Relaxed structures: Cd4Hg3Te7

In Cd4Hg3Te7, one Te atom in 21 (site 1 of 7) was replaced by S, Cl or As. All runs used one cell of 42 atoms, in which the atoms and the lattice relaxed.

Cd4Hg3Te7 (Cm), relaxed in r2SCAN:
{"group": "Cm", "cell": {"a": 8.042, "b": 4.643, "c": 26.641, "beta": 95.78}, "sites": [["Cd", "2a", 0.0714, 0.5, 0.7143], ["Cd", "2a", 0.2142, 0.5, 0.1427], ["Cd", "2a", 0.2857, 0, 0.857], ["Cd", "2a", 0.4285, 0, 0.2854], ["Hg", "2a", 0.0001, 0, 0.0001], ["Hg", "2a", 0.1429, 0, 0.4285], ["Hg", "2a", 0.3572, 0.5, 0.5715], ["Te", "2a", 0.0358, 0, 0.1075], ["Te", "2a", 0.1072, 0.5, 0.8216], ["Te", "2a", 0.1785, 0, 0.5356], ["Te", "2a", 0.25, 0.5, 0.25], ["Te", "2a", 0.3214, 0, 0.9641], ["Te", "2a", 0.393, 0.5, 0.679], ["Te", "2a", 0.4642, 0, 0.3925]]}

Cd4Hg3Te7 (Cm), relaxed in PBEsol:
{"group": "Cm", "cell": {"a": 7.964, "b": 4.597, "c": 26.395, "beta": 95.77}, "sites": [["Cd", "2a", 0.0716, 0.5, 0.7146], ["Cd", "2a", 0.2142, 0.5, 0.1427], ["Cd", "2a", 0.2858, 0, 0.8572], ["Cd", "2a", 0.4285, 0, 0.2853], ["Hg", "2a", 0.0001, 0, 0], ["Hg", "2a", 0.1429, 0, 0.4283], ["Hg", "2a", 0.3573, 0.5, 0.5717], ["Te", "2a", 0.0358, 0, 0.1074], ["Te", "2a", 0.1072, 0.5, 0.8217], ["Te", "2a", 0.1784, 0, 0.5354], ["Te", "2a", 0.25, 0.5, 0.25], ["Te", "2a", 0.3213, 0, 0.9641], ["Te", "2a", 0.393, 0.5, 0.6791], ["Te", "2a", 0.4641, 0, 0.3924]]}

Cd4Hg3Te7 (Cm), relaxed in HISS:
{"group": "Cm", "cell": {"a": 7.992, "b": 4.614, "c": 26.472, "beta": 95.78}, "sites": [["Cd", "2a", 0.0714, 0.5, 0.7142], ["Cd", "2a", 0.2143, 0.5, 0.1429], ["Cd", "2a", 0.2858, 0, 0.8573], ["Cd", "2a", 0.4287, 0, 0.286], ["Hg", "2a", 0.1429, 0, 0.4289], ["Hg", "2a", 0.3571, 0.5, 0.5713], ["Hg", "2a", 0.5, 0.5, 0], ["Te", "2a", 0.0356, 0.5, 0.6068], ["Te", "2a", 0.1072, 0, 0.3215], ["Te", "2a", 0.1785, 0.5, 0.0355], ["Te", "2a", 0.25, 0, 0.7499], ["Te", "2a", 0.3214, 0.5, 0.4642], ["Te", "2a", 0.3929, 0, 0.1785], ["Te", "2a", 0.4643, 0.5, 0.8928]]}

Cd4Hg3Te7 (started in Cm), relaxed in HSE06:
{"group": "R3m", "cell": {"a": 4.643, "c": 79.499}, "sites": [["Cd", "3a", 0, 0, 0.2857], ["Cd", "3a", 0, 0, 0.4286], ["Cd", "3a", 0, 0, 0.5714], ["Cd", "3a", 0, 0, 0.7142], ["Hg", "3a", 0, 0, 0], ["Hg", "3a", 0, 0, 0.1429], ["Hg", "3a", 0, 0, 0.8571], ["Te", "3a", 0, 0, 0.0358], ["Te", "3a", 0, 0, 0.1786], ["Te", "3a", 0, 0, 0.3215], ["Te", "3a", 0, 0, 0.4643], ["Te", "3a", 0, 0, 0.6072], ["Te", "3a", 0, 0, 0.75], ["Te", "3a", 0, 0, 0.8929]]}

S substituting for Te (site 1 of 7) in Cd4Hg3Te7 (Cm), 1 in 21, relaxed in r2SCAN:
42
Lattice="6.9299 4.0006 0 -0.0003 8.0018 0 -2.3102 1.3338 26.3729" pbc="T T T"
Te 0.024 5.321 0.866
Te 4.596 5.321 0.865
Te 2.31 9.363 0.865
Cd 0.018 5.324 3.703
Cd 4.601 5.324 3.702
Cd 2.309 9.357 3.702
Te -0.013 2.659 4.658
Te 2.31 6.684 4.658
Te 4.633 10.661 4.658
Cd -0.004 2.664 7.5
Cd 2.31 6.673 7.5
Cd 4.622 10.667 7.5
Te 2.309 4.001 8.443
Te 0 8 8.456
Te 4.621 8.002 8.456
Hg 2.301 4.006 11.291
Hg -0.001 7.992 11.304
Hg 4.628 8.007 11.304
Te 0.002 5.333 12.289
Te 4.618 5.333 12.256
Te 2.31 9.337 12.256
Hg 0.001 5.334 15.138
Hg 4.618 5.334 15.089
Hg 2.309 9.338 15.089
Te -0.001 2.655 16.075
Te 2.319 6.675 16.075
Te 4.611 10.674 16.075
Cd 0 2.654 18.913
Cd 2.321 6.675 18.913
Cd 4.608 10.676 18.913
Te 2.289 4.013 19.869
Te 0 7.977 19.87
Te 4.641 8.014 19.87
Cd 2.131 4.104 22.718
Cd 0 7.796 22.719
Cd 4.798 8.104 22.719
S 0 5.334 23.538
Te 4.62 5.334 23.492
Te 2.31 9.335 23.492
Hg -0.001 5.335 26.185
Hg 4.619 5.334 26.314
Hg 2.309 9.336 26.314

S substituting for Te (site 1 of 7) in Cd4Hg3Te7 (Cm), 1 in 21, relaxed in PBEsol:
42
Lattice="6.8611 3.9603 0 -0.0009 7.922 0 -2.2872 1.3205 26.135" pbc="T T T"
Te 0.026 5.266 0.858
Te 4.548 5.266 0.857
Te 2.286 9.272 0.857
Cd 0.019 5.27 3.663
Cd 4.554 5.27 3.662
Cd 2.286 9.265 3.662
Te -0.014 2.632 4.613
Te 2.287 6.618 4.613
Te 4.587 10.554 4.613
Cd -0.003 2.637 7.422
Cd 2.288 6.606 7.422
Cd 4.576 10.561 7.422
Te 2.286 3.961 8.367
Te 0 7.92 8.38
Te 4.576 7.922 8.38
Hg 2.279 3.965 11.183
Hg -0.001 7.913 11.195
Hg 4.581 7.926 11.195
Te 0.002 5.28 12.182
Te 4.573 5.279 12.153
Te 2.287 9.244 12.153
Hg 0 5.281 15.002
Hg 4.572 5.28 14.958
Hg 2.286 9.244 14.958
Te -0.001 2.629 15.935
Te 2.296 6.608 15.935
Te 4.565 10.567 15.935
Cd -0.001 2.627 18.747
Cd 2.298 6.609 18.747
Cd 4.561 10.57 18.747
Te 2.266 3.973 19.692
Te -0.001 7.898 19.692
Te 4.594 7.933 19.692
Cd 2.112 4.061 22.517
Cd -0.001 7.721 22.517
Cd 4.747 8.022 22.517
S 0 5.281 23.326
Te 4.574 5.281 23.283
Te 2.286 9.242 23.283
Hg -0.001 5.282 25.932
Hg 4.574 5.281 26.084
Hg 2.286 9.242 26.084

S substituting for Te (site 1 of 7) in Cd4Hg3Te7 (Cm), 1 in 21, relaxed in HISS:
42
Lattice="6.8878 3.9765 -0.0001 -0.0002 7.9533 0.0001 -2.2965 1.3259 26.2033" pbc="T T T"
Te 0.024 5.288 0.852
Te 4.568 5.288 0.851
Te 2.296 9.306 0.851
Cd 0.017 5.292 3.678
Cd 4.574 5.292 3.677
Cd 2.296 9.299 3.677
Te -0.012 2.644 4.633
Te 2.296 6.642 4.633
Te 4.604 10.597 4.633
Cd -0.003 2.649 7.462
Cd 2.296 6.631 7.462
Cd 4.594 10.603 7.462
Te 2.295 3.977 8.407
Te 0 7.952 8.416
Te 4.593 7.954 8.416
Hg 2.29 3.98 11.232
Hg 0 7.947 11.24
Hg 4.597 7.956 11.24
Te 0.001 5.302 12.198
Te 4.591 5.301 12.177
Te 2.296 9.28 12.177
Hg 0 5.302 15.025
Hg 4.59 5.302 14.992
Hg 2.295 9.28 14.992
Te -0.001 2.642 15.952
Te 2.303 6.633 15.952
Te 4.585 10.608 15.952
Cd -0.001 2.638 18.779
Cd 2.307 6.635 18.779
Cd 4.58 10.611 18.779
Te 2.275 3.989 19.735
Te -0.001 7.93 19.735
Te 4.612 7.965 19.735
Cd 2.12 4.078 22.571
Cd -0.001 7.752 22.571
Cd 4.766 8.054 22.571
S 0 5.302 23.397
Te 4.592 5.302 23.353
Te 2.296 9.279 23.353
Hg -0.001 5.303 26.017
Hg 4.591 5.302 26.153
Hg 2.295 9.279 26.153

S substituting for Te (site 1 of 7) in Cd4Hg3Te7 (Cm), 1 in 21, relaxed in HSE06:
42
Lattice="6.9308 4.0014 -0.0001 -0.0001 8.003 0.0001 -2.3107 1.3341 26.3669" pbc="T T T"
Te 0.022 5.322 0.86
Te 4.598 5.322 0.859
Te 2.31 9.363 0.859
Cd 0.017 5.325 3.702
Cd 4.603 5.325 3.701
Cd 2.31 9.357 3.702
Te -0.012 2.66 4.66
Te 2.31 6.683 4.66
Te 4.632 10.664 4.66
Cd -0.003 2.666 7.506
Cd 2.311 6.672 7.506
Cd 4.622 10.669 7.506
Te 2.309 4.002 8.455
Te 0 8.002 8.463
Te 4.621 8.003 8.463
Hg 2.304 4.005 11.3
Hg 0 7.997 11.308
Hg 4.626 8.006 11.307
Te 0.001 5.335 12.275
Te 4.619 5.335 12.254
Te 2.31 9.338 12.254
Hg 0 5.335 15.122
Hg 4.619 5.335 15.087
Hg 2.31 9.338 15.087
Te -0.001 2.659 16.057
Te 2.317 6.674 16.057
Te 4.613 10.675 16.057
Cd 0 2.656 18.899
Cd 2.32 6.675 18.899
Cd 4.61 10.677 18.899
Te 2.29 4.013 19.859
Te 0 7.98 19.86
Te 4.64 8.015 19.86
Cd 2.133 4.104 22.71
Cd 0 7.799 22.711
Cd 4.797 8.105 22.711
S 0 5.335 23.543
Te 4.62 5.335 23.495
Te 2.31 9.337 23.495
Hg -0.001 5.336 26.187
Hg 4.62 5.335 26.312
Hg 2.31 9.337 26.312

As substituting for Te (site 1 of 7) in Cd4Hg3Te7 (Cm), 1 in 21, relaxed in r2SCAN:
42
Lattice="6.9331 4.0019 0.007 -0.0008 8.0052 -0.007 -2.271 1.3112 26.4175" pbc="T T T"
Te 0.056 5.304 0.893
Te 4.576 5.303 0.903
Te 2.316 9.396 0.896
Cd 0.022 5.324 3.71
Cd 4.631 5.323 3.719
Cd 2.326 9.338 3.712
Te 0.009 2.657 4.688
Te 2.325 6.669 4.688
Te 4.642 10.661 4.688
Cd 0.013 2.658 7.516
Cd 2.326 6.664 7.516
Cd 4.64 10.662 7.516
Te 2.326 3.994 8.474
Te 0.014 7.997 8.474
Te 4.636 7.996 8.481
Hg 2.329 3.992 11.312
Hg 0.016 7.996 11.314
Hg 4.637 7.995 11.321
Te 0.016 5.327 12.283
Te 4.636 5.327 12.293
Te 2.326 9.332 12.286
Hg 0.02 5.325 15.128
Hg 4.641 5.324 15.139
Hg 2.331 9.329 15.132
Te 0.018 2.658 16.088
Te 2.328 6.66 16.088
Te 4.641 10.662 16.091
Cd 0.021 2.669 18.951
Cd 2.321 6.652 18.951
Cd 4.654 10.654 18.955
Te 2.338 3.987 19.881
Te 0.02 8.003 19.871
Te 4.634 7.988 19.878
Cd 2.214 4.058 22.779
Cd 0.035 7.836 22.767
Cd 4.786 8.059 22.774
As 0.028 5.32 23.45
Te 4.654 5.317 23.583
Te 2.343 9.321 23.576
Hg 0.051 5.307 25.988
Hg -2.264 9.313 26.404
Hg 2.357 9.311 26.411

As substituting for Te (site 1 of 7) in Cd4Hg3Te7 (Cm), 1 in 21, relaxed in PBEsol:
42
Lattice="6.8635 3.9611 0.0051 -0.0013 7.9245 -0.0051 -2.2592 1.3043 26.143" pbc="T T T"
Te 0.052 5.252 0.882
Te 4.528 5.251 0.889
Te 2.29 9.301 0.884
Cd 0.014 5.275 3.671
Cd 4.577 5.274 3.678
Cd 2.295 9.247 3.673
Te 0.002 2.634 4.636
Te 2.294 6.605 4.636
Te 4.587 10.558 4.635
Cd 0.007 2.635 7.434
Cd 2.297 6.6 7.434
Cd 4.587 10.558 7.434
Te 2.297 3.956 8.383
Te 0.008 7.919 8.385
Te 4.584 7.918 8.39
Hg 2.3 3.954 11.192
Hg 0.011 7.918 11.195
Hg 4.586 7.916 11.201
Te 0.012 5.275 12.158
Te 4.586 5.275 12.166
Te 2.298 9.239 12.161
Hg 0.014 5.274 14.973
Hg 4.589 5.273 14.982
Hg 2.302 9.237 14.976
Te 0.014 2.634 15.926
Te 2.301 6.595 15.926
Te 4.59 10.556 15.927
Cd 0.018 2.645 18.755
Cd 2.293 6.586 18.755
Cd 4.604 10.548 18.757
Te 2.312 3.947 19.677
Te 0.016 7.925 19.67
Te 4.583 7.908 19.676
Cd 2.186 4.021 22.538
Cd 0.025 7.763 22.529
Cd 4.728 7.982 22.534
As 0.022 5.27 23.22
Te 4.6 5.268 23.329
Te 2.312 9.231 23.324
Hg 0.035 5.263 25.753
Hg -2.256 9.227 26.126
Hg 2.319 9.225 26.131

As substituting for Te (site 1 of 7) in Cd4Hg3Te7 (Cm), 1 in 21, relaxed in HSE06:
42
Lattice="6.93 3.9999 0.0001 -0.001 8.0015 -0.0001 -2.3096 1.3335 26.461" pbc="T T T"
Te 0.044 5.308 0.905
Te 4.579 5.308 0.905
Te 2.311 9.383 0.905
Cd 0.009 5.329 3.73
Cd 4.617 5.328 3.731
Cd 2.313 9.34 3.731
Te -0.002 2.662 4.706
Te 2.313 6.671 4.706
Te 4.628 10.663 4.706
Cd 0 2.665 7.54
Cd 2.312 6.668 7.54
Cd 4.623 10.666 7.54
Te 2.312 3.999 8.501
Te 0.002 8 8.506
Te 4.622 8 8.506
Hg 2.309 4.001 11.339
Hg -0.002 8.002 11.344
Hg 4.618 8.002 11.344
Te -0.001 5.334 12.305
Te 4.618 5.334 12.306
Te 2.308 9.336 12.306
Hg -0.003 5.336 15.149
Hg 4.616 5.335 15.149
Hg 2.306 9.337 15.149
Te -0.003 2.668 16.099
Te 2.307 6.67 16.099
Te 4.617 10.67 16.099
Cd -0.003 2.68 18.962
Cd 2.297 6.664 18.962
Cd 4.626 10.664 18.962
Te 2.313 3.998 19.9
Te -0.003 8.009 19.9
Te 4.612 7.999 19.9
Cd 2.176 4.078 22.787
Cd -0.002 7.847 22.787
Cd 4.753 8.079 22.787
As 0 5.334 23.532
Te 4.62 5.334 23.619
Te 2.309 9.334 23.619
Hg 0.002 5.333 26.075
Hg -2.309 1.332 26.443
Hg 2.311 9.334 26.443
